Relaxed structures: Sn2ZrF8

Sheets with different numbers of (001) layers were taken from layered Sn2ZrF8, stacked as in the bulk. Indices refer to the conventional cell of the ordered crystal (C2/m). Each sheet stands free in vacuum, and its atoms and in-plane lattice relaxed.

Sn2ZrF8 (C2/m), relaxed in rVV10:
{"group": "C2/m", "cell": {"a": 10.374, "b": 7.701, "c": 4.976, "beta": 108.34}, "sites": [["F", "4i", 0.0859, 0.5, 0.8495], ["F", "4i", 0.128, 0, 0.7663], ["F", "8j", 0.1187, 0.189, 0.2465], ["Sn", "4i", 0.1514, 0.5, 0.3186], ["Zr", "2a", 0, 0, 0]]}

A sheet of Sn2ZrF8 (C2/m), 1 layer, relaxed in rVV10:
11
Lattice="6.1157 0.1694 0 -1.6075 5.9031 0 0 0 16.0091" pbc="T T F"
Sn 1.547 3.561 6.439
F -0.345 4.966 6.704
F 0.168 1.692 6.879
F 2.937 5.422 6.879
F 3.186 2.345 7.455
Zr 0 0 8.005
F 1.322 3.728 8.554
F 1.571 0.651 9.13
F 4.34 4.381 9.13
F 4.854 1.106 9.305
Sn 2.961 2.511 9.57

A sheet of Sn2ZrF8 (C2/m), 2 layers, relaxed in rVV10:
22
Lattice="6.2417 0.117 0 -1.6941 6.0085 0 0 0 20.7352" pbc="T T F"
Sn 1.574 3.582 6.367
F -0.367 5.024 6.621
F 0.24 1.664 6.754
F 3.024 5.415 6.754
F 3.218 2.362 7.295
Zr -1.655 5.98 7.86
F 1.353 3.746 8.478
F 1.596 0.591 9.043
F 4.444 4.427 9.043
F 4.972 1.06 9.085
Sn 3.108 2.444 9.465
Sn 0.242 4.571 11.27
F 3.448 0.415 11.692
F 5.148 2.705 11.692
F -1.622 5.955 11.651
F 1.996 3.269 12.257
Zr 5.005 1.035 12.875
F 0.132 4.653 13.441
F 0.326 1.6 13.982
F 3.11 5.35 13.982
F 3.717 1.991 14.114
Sn 1.776 3.432 14.368
